Crystal record: LuGaAl2O6 (P4/mmm)

LuGaAl2O6 was derived from LaAlO3 (Pm-3m) by replacing 50% of the La by Lu in an ordered pattern, then replacing La by Bi, then replacing Bi by Ga.

We optimised the atoms and lattice with plane-wave r2SCAN in our DFT code, keeping the symmetry. We then ran the hybrid HSE06 (our DFT code) on the result. For comparison we relaxed it with PBEsol (our DFT code) and the machine-learned potential SevenNet-l3i5.

Computing times, on virtual CPUs of a shared AMD EPYC server
Method | k-points | One run
r2SCAN (our DFT code) | 6×6×8 | 30 s on 1 CPU
r2SCAN (VASP) | 6×6×8 | not given
PBEsol (our DFT code) | 6×6×8 | 19 s on 1 CPU
r2SCAN (our DFT code, second run) | 6×6×8 | 24 s on 1 CPU
TM (VASP) | 6×6×8 | not given
HSE06 (our DFT code) | 6×6×8 | 40 s on 4 CPUs
HISS (our DFT code) | 3×3×5 | 31 s on 1 CPU
SevenNet-l3i5 | n/a | under 1 s on 1 CPU
One run is the wall time to compute the 10-atom cell from scratch, at fixed geometry with those k-points, plus any analysis of its bands, orbitals and charges, which differs between methods.

A machine-learned potential finds that this structure, once disturbed, distorts and gains at least 423 meV per atom. HSE06 tends to make a metal's bands too wide and its moments too large, so a GGA is often nearer to measurement. The density of states is a broadened average over interpolated bands, and can be 20% or more from the value at the Fermi level itself.

Property | Method and value
Formation energy (eV/atom) | r2SCAN gives −2.533, PBEsol gives −2.378, SevenNet-l3i5 gives −2.353
Volume per atom (Å³) | r2SCAN gives 9.63, PBEsol gives 9.71, SevenNet-l3i5 gives 9.82
Density of states at E_F (states/eV per atom) | r2SCAN gives 0.22, HSE06 gives 0.09, PBEsol gives 0.34
Highest phonon at Γ (cm⁻¹) | PBEsol gives 842, SevenNet-l3i5 gives 881

It has no band gap in r2SCAN, and the states at the Fermi level are mainly O p. It has none in HSE06 either.

At 0 K, PBEsol finds it unstable, with imaginary vibration at the zone centre (down to 385i cm⁻¹).

The crystal is tetragonal (P4/mmm). Its primitive cell in extended XYZ format, in Å:
10
Lattice="3.6294 -3.6294 0 3.6294 3.6294 0 0 0 3.6553" pbc="T T T"
O 3.629 -1.823 1.828
O 3.629 1.823 1.828
O 1.807 0 1.828
O 5.452 0 1.828
O 1.815 1.815 0
O 1.815 -1.815 0
Al 1.815 1.815 1.828
Al 1.815 -1.815 1.828
Lu 0 0 0
Ga 3.629 0 0